Tetragonal Zr6C2N from first principles

The starting structure is a calculated one from the Alexandria database (agm003486461).

We optimised the atoms and lattice with plane-wave r2SCAN in our DFT code, keeping the symmetry. We then ran the hybrid HSE06 (our DFT code) on the result. For comparison we relaxed it with PBEsol (our DFT code).

Computing times, on virtual CPUs of a shared AMD EPYC server
Method | k-points | One run
r2SCAN (our DFT code) | 6×6×3 | 68 s on 1 CPU
r2SCAN (VASP) | 6×6×3 | not given
PBEsol (our DFT code) | 6×6×3 | 40 s on 1 CPU
r2SCAN (our DFT code, second run) | 6×6×3 | 65 s on 2 CPUs
HSE06 (our DFT code) | 6×6×3 | 47 s on 8 CPUs
HISS (our DFT code) | 6×6×3 | 1.7 min on 8 CPUs
One run is the wall time to compute the 18-atom cell from scratch, at fixed geometry with those k-points, plus any analysis of its bands, orbitals and charges, which differs between methods.

The formation energy's elemental references include diamond-cubic C. HSE06 tends to make a metal's bands too wide and its moments too large, so a GGA is often nearer to measurement. The density of states is a broadened average over interpolated bands, and can be 20% or more from the value at the Fermi level itself.

The crystal is tetragonal (P42/mnm). Its primitive cell in fractional coordinates:
a, b, c = 5.471, 5.471, 10.115 Å; α, β, γ = 90°, 90°, 90°
C 0 0 0.3325
C 0 0 0.6675
C 0.5 0.5 0.8325
C 0.5 0.5 0.1675
N 0 0 0
N 0.5 0.5 0.5
Zr 0.2967 0.2967 0
Zr 0.7033 0.7033 0
Zr 0.2033 0.7967 0.5
Zr 0.7967 0.2033 0.5
Zr 0.2978 0.2978 0.3356
Zr 0.7022 0.7022 0.6644
Zr 0.2022 0.7978 0.8356
Zr 0.7978 0.2022 0.1644
Zr 0.7022 0.7022 0.3356
Zr 0.2978 0.2978 0.6644
Zr 0.7978 0.2022 0.8356
Zr 0.2022 0.7978 0.1644

Property | r2SCAN | HSE06 | PBEsol
Formation energy (eV/atom) | −0.953 | n/a | −0.898
Volume per atom (Å³) | 16.82 | n/a | 16.34
Bulk modulus (GPa) | n/a | n/a | 172
Density of states within 0.4 eV of E_F (states/eV per atom) | 0.58 | 0.45 | 0.63
Shear modulus (GPa) | n/a | n/a | 90

It has no band gap in r2SCAN, and the states at the Fermi level are mainly Zr d. It has none in HSE06 or HISS either.

At 0 K, PBEsol finds no imaginary vibration at the zone centre.